Relaxed structures: Ca2TiSnO6

In Ca2TiSnO6, every Ca atom was replaced by Sr or Pb. Each began in the structure of Ca2TiSnO6, and the atoms and the lattice relaxed within its symmetry.

Sr2TiSnO6 (P4/mmm), unstable to distortion according to a learned potential, relaxed in PBEsol (VASP):
{"group": "P4/mmm", "cell": {"a": 3.989, "c": 7.943}, "sites": [["O", "2e", 0, 0.5, 0.5], ["O", "2f", 0, 0.5, 0], ["O", "2g", 0, 0, 0.241], ["Sn", "1b", 0, 0, 0.5], ["Sr", "2h", 0.5, 0.5, 0.2398], ["Ti", "1a", 0, 0, 0]]}

Pb2TiSnO6 (P4/mmm), unstable to distortion according to a learned potential, relaxed in PBEsol (VASP):
{"group": "P4/mmm", "cell": {"a": 4.01, "c": 7.967}, "sites": [["O", "2e", 0, 0.5, 0.5], ["O", "2f", 0, 0.5, 0], ["O", "2g", 0, 0, 0.2405], ["Pb", "2h", 0.5, 0.5, 0.2398], ["Sn", "1b", 0, 0, 0.5], ["Ti", "1a", 0, 0, 0]]}

Pb2TiSnO6 (P4/mmm), held on the lattice of Ca2TiSnO6, relaxed in PBEsol (VASP):
{"group": "P4/mmm", "cell": {"a": 3.944, "c": 7.854}, "sites": [["O", "2e", 0, 0.5, 0.5], ["O", "2f", 0, 0.5, 0], ["O", "2g", 0, 0, 0.241], ["Pb", "2h", 0.5, 0.5, 0.2407], ["Sn", "1b", 0, 0, 0.5], ["Ti", "1a", 0, 0, 0]]}
